Orthorhombic Nb6Mo5Cu from first principles

The starting structure is a calculated one from the Alexandria database (agm006135725).

r2SCAN: meta-GGA DFT (our DFT code), gave the structure
HSE06: hybrid DFT (our DFT code), at the r2SCAN geometry
PBEsol: plane-wave DFT (our DFT code), relaxed for itself
PET-OMat-S: machine-learned potential, relaxed for itself

Computing times, on virtual CPUs of a shared AMD EPYC server
Method | k-points | One run
r2SCAN (our DFT code) | 7×7×7 | 2 min on 1 CPU
r2SCAN (VASP) | 7×7×7 | not given
PBEsol (our DFT code) | 7×7×7 | 68 s on 1 CPU
r2SCAN+SOC (our DFT code) | 7×7×7 | 2.2 min on 4 CPUs
HSE06 (our DFT code) | 7×7×7 | 48 s on 16 CPUs
PET-OMat-S | n/a | under 1 s on 1 CPU
One run is the wall time to compute the 12-atom cell from scratch, at fixed geometry with those k-points, plus any analysis of its bands, orbitals and charges, which differs between methods.

HSE06 tends to make a metal's bands too wide and its moments too large, so a GGA is often nearer to measurement. The density of states is a broadened average over interpolated bands, and can be 20% or more from the value at the Fermi level itself.

Orthorhombic, Immm (No. 71), with a = 4.517 Å, b = 6.425 Å, c = 13.613 Å
Cu 2c (0, 0, 1/2)
Nb 4g (0, 0.245, 0), 8l (0, 0.251, 0.3327)
Mo 2b (1/2, 0, 0), 4i (0, 0, 0.1672), 4j (0, 1/2, 0.1620)

Property | Method and value
Formation energy (eV/atom) | r2SCAN gives −0.066, PBEsol gives −0.058, PET-OMat-S gives −0.036
Volume per atom (Å³) | r2SCAN gives 16.46, PBEsol gives 16.08, PET-OMat-S gives 16.73
Bulk modulus (GPa) | PBEsol gives 221, PET-OMat-S gives 199
Density of states within 0.4 eV of E_F (states/eV per atom) | r2SCAN gives 0.69, HSE06 gives 0.58, PBEsol gives 0.71
Shear modulus (GPa) | PBEsol gives 82, PET-OMat-S gives 63
Debye temperature from elasticity (K) | PBEsol gives 389, PET-OMat-S gives 345
Highest phonon at Γ (cm⁻¹) | PBEsol gives 249, PET-OMat-S gives 240

It has no band gap in r2SCAN, and the states at the Fermi level are mainly Nb d and Mo d. It has none in HSE06 either.

At 0 K, PBEsol finds no imaginary vibration at the zone centre.